Monoclinic PbCdSTe from first principles

PbCdSTe was derived from SnGeSTe (Cm; itself made from GeTe by substitution) by replacing Sn by Pb, then replacing Ge by Cd.

Method
PBEsol: plane-wave DFT (our DFT code), gave the structure
PET-MAD-S 1.6: machine-learned potential, relaxed for itself
r2SCAN: meta-GGA DFT (our DFT code), relaxed for itself
LDA: plane-wave DFT (VASP), relaxed for itself

Computing times, on virtual CPUs of a shared Intel Xeon server
Method | k-points | One run
PBEsol (our DFT code) | 7×7×2 | 89 s on 1 CPU
LDA (VASP) | 7×7×2 | not given
r2SCAN (our DFT code) | 7×7×2 | 76 s on 1 CPU
PET-MAD-S 1.6 | n/a | under 1 s on 1 CPU
One run is the wall time to compute the 8-atom cell from scratch, at fixed geometry with those k-points, plus any analysis of its bands, orbitals and charges, which differs between methods.

A machine-learned potential finds that this structure, once disturbed, distorts and gains at least 22 meV per atom. The relaxed crystal lies within 0.1 Å of the higher symmetry R-3m. In a test of crystals so near a higher symmetry, about one in twenty had stopped over 1 meV per atom short of its minimum. Spin-orbit coupling is left out of the properties listed below, though the crystal holds Pb and Te. The formation energy's elemental references include the S8 molecule.

Properties
Property | PBEsol | PET-MAD-S 1.6 | r2SCAN | LDA
Band gap (eV) | 0.00 | n/a | 0.40 | 0.00
Formation energy (eV/atom) | −0.394 | −0.554 | −0.535 | n/a
Volume per atom (Å³) | 26.19 | 27.18 | 27.37 | 25.56
Bulk modulus (GPa) | 58 | 52 | n/a | n/a
Harmonic-mean hole mass (m_e) | n/a | n/a | 0.44 | n/a
Shear modulus (GPa) | 21 | 18 | n/a | n/a

It has no band gap in PBEsol.

Stability
At 0 K, PBEsol finds no imaginary vibration at the zone centre, though r2SCAN finds it unstable against strain.

Structure
The crystal is monoclinic, Cm (No. 8), with a = 7.274 Å, b = 4.199 Å, c = 13.929 Å, β = 100.0°. Its sites are S 2a (0.610, 0, 0.8774), 2a (0.861, 0, 0.6280); Cd 2a (0.979, 0, 0.9779), 2a (0.495, 0, 0.5272); Pb 2a (0.238, 0, 0.7526), 2a (0.737, 0, 0.2526); Te 2a (0.121, 0, 0.4027), 2a (0.355, 0, 0.1027). Cd has 3 S at 2.78 to 2.80 and 3 Te at 2.96 to 2.97 Å.